Relaxed structures: PdNb2S2Se4

One point defect at a time was put into PdNb2S2Se4: Se vacancy (next to 2 Nb and 1 Pd); S-on-Se antisite (next to 2 Nb and 1 Pd); O interstitial. The perfect cell has 27 atoms. Its lattice was held, and the atoms relaxed.

PdNb2S2Se4 (C2/m), relaxed in rVV10:
{"group": "C2/m", "cell": {"a": 12.436, "b": 3.378, "c": 10.279, "beta": 114.45}, "sites": [["Nb", "4i", 0.1756, 0.5, 0.2834], ["Pd", "2a", 0, 0, 0], ["S", "4i", 0.2087, 0, 0.1237], ["Se", "4i", 0, 0, 0.244], ["Se", "4i", 0.1586, 0.5, 0.546]]}

A neutral Se vacancy (next to 2 Nb and 1 Pd) in PdNb2S2Se4 (C2/m), 27-atom cell, relaxed in r2SCAN+rVV10:
26
Lattice="6.1813 -5.0107 0.1941 6.1813 5.0107 0.1941 -4.5583 0 9.0826" pbc="T T T"
Pd 6.206 -4.931 0.208
Pd 6.206 1.591 0.208
S 2.032 -0.021 1.21
S 8.011 -1.67 1.436
S 8.213 1.692 1.404
Se 5.1 -4.874 2.394
Se 5.1 1.534 2.394
Nb 0.88 -1.67 2.639
Nb 0.96 1.576 2.705
Nb 7.141 0.094 2.9
Se 2.203 -3.293 4.249
Se 2.203 -0.048 4.249
Se 2.129 3.34 4.26
Se 5.676 -3.314 5.183
Se 5.676 -0.027 5.183
Se 5.655 3.34 5.179
Nb 0.71 -0.007 6.604
Nb 6.93 -1.67 6.839
Nb 6.891 1.677 6.798
Se 2.663 -1.67 7.037
Se 2.7 1.651 7.066
Se 8.882 0.02 7.261
S -0.43 -1.67 8.049
S -0.36 1.67 8.091
S 5.821 0 8.285
Pd 1.548 -1.67 9.265

A neutral Se vacancy (next to 2 Nb and 1 Pd) in PdNb2S2Se4 (C2/m), 27-atom cell, relaxed in rVV10:
26
Lattice="6.2144 -5.0672 0.2084 6.2144 5.0672 0.2084 -4.5658 0 9.2095" pbc="T T T"
Pd 6.241 -4.982 0.223
Pd 6.139 -1.689 0.221
Pd 6.241 1.604 0.223
S 2.071 -0.02 1.235
S 8.285 1.709 1.443
S 8.09 -1.689 1.467
Se 5.107 -4.929 2.45
Se 5.107 1.551 2.45
Nb 0.891 -1.689 2.674
Nb 0.965 1.599 2.719
Nb 7.179 0.09 2.928
Se 2.228 -3.335 4.314
Se 2.228 -0.044 4.314
Se 2.163 3.378 4.317
Se 5.697 -3.351 5.268
Se 5.697 -0.027 5.268
Se 5.664 3.378 5.276
Nb 0.721 -0.008 6.721
Nb 6.935 1.697 6.929
Nb 6.982 -1.689 6.96
Se 2.715 -1.689 7.142
Se 2.754 -5.047 7.166
Se 2.754 1.668 7.166
S -0.437 -1.689 8.182
S -0.368 1.694 8.208
S 5.847 -0.005 8.416

A neutral S-on-Se antisite (next to 2 Nb and 1 Pd) in PdNb2S2Se4 (C2/m), 27-atom cell, relaxed in r2SCAN+rVV10:
27
Lattice="6.1813 -5.0107 0.1941 6.1813 5.0107 0.1941 -4.5583 0 9.0826" pbc="T T T"
Pd 6.201 -1.67 0.23
S 1.985 0 1.202
S 8.217 -1.67 1.401
S 8.166 1.671 1.396
Se 5.085 -4.992 2.394
S 5.243 -1.67 2.386
Se 5.085 1.651 2.394
Nb 0.872 1.687 2.644
Nb 0.865 -1.67 2.651
Nb 7.053 -0.017 2.838
Se 2.119 -3.339 4.256
Se 2.119 -0.001 4.256
Se 2.135 3.34 4.263
Se 5.663 -3.335 5.204
Se 5.663 -0.006 5.204
Se 5.657 3.34 5.215
Nb 0.732 0.003 6.625
Nb 6.917 -1.67 6.815
Nb 6.913 1.667 6.819
Se 2.697 -1.67 7.093
Se 2.703 1.669 7.066
Se 8.884 0.001 7.26
S -0.358 -1.67 8.101
S -0.384 1.672 8.07
S 5.797 -0.001 8.264
Pd 1.614 1.668 9.272
Pd 7.795 0.002 9.466

A neutral S-on-Se antisite (next to 2 Nb and 1 Pd) in PdNb2S2Se4 (C2/m), 27-atom cell, relaxed in rVV10:
27
Lattice="6.2144 -5.0672 0.2084 6.2144 5.0672 0.2084 -4.5658 0 9.2095" pbc="T T T"
Pd 6.233 -1.689 0.246
S 2.018 0 1.226
S 8.285 -1.689 1.438
S 8.232 1.689 1.435
S 5.262 -1.689 2.443
Se 5.094 -5.048 2.451
Se 5.094 1.67 2.451
Nb 0.877 -1.689 2.683
Nb 0.88 1.707 2.675
Nb 7.094 -0.018 2.883
Se 2.159 -3.377 4.32
Se 2.159 -0.001 4.32
Se 2.174 3.378 4.327
Se 5.682 -3.372 5.295
Se 5.682 -0.006 5.295
Se 5.677 3.378 5.306
Nb 0.746 0.004 6.734
Nb 6.965 -1.689 6.939
Nb 6.96 1.685 6.943
Se 2.745 -1.689 7.194
Se 2.752 1.688 7.164
Se 8.966 0.001 7.372
S -0.366 -1.689 8.219
S -0.392 1.69 8.188
S 5.822 -0.001 8.396
Pd 1.64 1.686 9.413
Pd 7.854 0.003 9.621

A neutral O interstitial in PdNb2S2Se4 (C2/m), 27-atom cell, relaxed in r2SCAN+rVV10:
28
Lattice="6.1813 -5.0107 0.1941 6.1813 5.0107 0.1941 -4.5583 0 9.0826" pbc="T T T"
S 2.025 0.042 1.124
S 8.167 -1.655 1.357
S 8.265 1.678 1.381
Se -1.048 -0.013 2.186
Se 5.119 -1.635 2.341
Se 5.159 1.693 2.362
Nb 0.953 -1.643 2.603
Nb 0.899 1.699 2.581
Nb 7.104 0.035 2.827
Se 2.193 -3.29 4.233
Se 2.218 0.052 4.166
Se 2.216 3.362 4.168
Se -0.462 -1.581 4.931
Se 5.712 -3.293 5.133
Se 5.723 0.058 5.204
Nb 0.848 0.122 6.532
Nb 0.737 -3.131 6.567
Nb 7.025 -1.668 6.719
Se 2.668 -4.948 7.042
Se 2.772 -1.616 7.028
Se 2.824 1.711 7.014
S -0.327 -1.385 7.993
O 5.637 1.034 8.046
S -0.266 1.718 8.037
S 5.726 -0.523 8.434
Pd 1.644 -1.585 9.215
Pd 1.727 1.679 9.238
Pd 1.64 4.731 9.265

A neutral O interstitial in PdNb2S2Se4 (C2/m), 27-atom cell, relaxed in rVV10:
28
Lattice="6.2144 -5.0672 0.2084 6.2144 5.0672 0.2084 -4.5658 0 9.2095" pbc="T T T"
S 2.063 0.041 1.149
S 8.231 -1.676 1.396
S 8.332 1.698 1.421
Se -1.07 -0.009 2.226
Se 5.129 -1.656 2.395
Se 5.168 1.711 2.421
Nb 0.964 -1.661 2.636
Nb 0.911 1.717 2.614
Nb 7.147 0.037 2.872
Se 2.259 0.053 4.229
Se 2.254 3.401 4.234
Se 2.233 -3.327 4.297
Se -0.476 -1.598 5.008
Se 5.733 -3.329 5.225
Se 5.75 0.058 5.29
Nb 0.867 0.123 6.639
Nb 0.749 -3.164 6.673
Nb 7.074 -1.691 6.842
Se 2.716 -4.998 7.136
Se 2.824 -1.632 7.124
Se 2.875 1.736 7.112
S -0.333 -1.4 8.111
O 5.646 1.052 8.164
S -0.271 1.729 8.157
S 5.755 -0.531 8.573
Pd 1.67 -1.61 9.354
Pd 1.756 1.692 9.38
Pd 1.673 4.789 9.405
